Trigonal Hf2SnS3Te3 from first principles

Hf2SnS3Te3 was modelled from Hf2NbS3Te3 (P3m1; itself made from HfS2 by substitution) by replacing Nb by Sn.

Method
rVV10: plane-wave DFT (our DFT code), gave the structure
HSE06: hybrid DFT (VASP), at the rVV10 geometry
r2SCAN+rVV10: meta-GGA DFT (our DFT code), relaxed for itself

Computing times, on virtual CPUs of a shared AMD EPYC server
Method | k-points | One run
rVV10 (our DFT code) | 9×9×2 | 61 s on 1 CPU
r2SCAN+rVV10 (our DFT code) | 9×9×2 | 55 s on 1 CPU
HSE06 (VASP) | 8×8×2 | not given
One run is the wall time to compute the 9-atom cell from scratch, at fixed geometry with those k-points, plus any analysis of its bands, orbitals and charges, which differs between methods. HSE06 (VASP) takes its exact exchange from every second k-point along each axis.

The formation energy's elemental references include the S8 molecule. HSE06 tends to make a metal's bands too wide and its moments too large, so a GGA is often nearer to measurement. The density of states is a broadened average over interpolated bands, and can be 20% or more from the value at the Fermi level itself. The geometry comes from the rVV10 functional, which tends to make lattice constants too large, by up to about 3%.

Properties
Property | rVV10 | HSE06 | r2SCAN+rVV10
Formation energy (eV/atom) | −0.858 | n/a | −1.015
Volume per atom (Å³) | 27.33 | n/a | 26.77
Bulk modulus (GPa) | 32 | n/a | 31
Density of states at E_F (states/eV per atom) | 0.33 | 0.16 | 0.21
Shear modulus (GPa) | 14 | n/a | 18
Highest phonon at Γ (cm⁻¹) | 285 | n/a | 302

It has no band gap in rVV10, and the states at the Fermi level are mainly Te p and Hf d. It has none in HSE06 either.

Stability
At 0 K, rVV10 finds no imaginary vibration at the zone centre.

Structure
The crystal is trigonal (P3m1). Its primitive cell in extended XYZ format, in Å:
9
Lattice="3.8436 0 0 -1.9218 3.3286 0 0 0 19.2248" pbc="T T T"
S 0 2.219 1.358
S 0 2.219 8.038
S 1.922 1.11 17.825
Sn 0 0 6.56
Te 1.922 1.11 4.587
Te 1.922 1.11 10.993
Te 0 2.219 14.709
Hf 0 0 19.205
Hf 0 0 12.847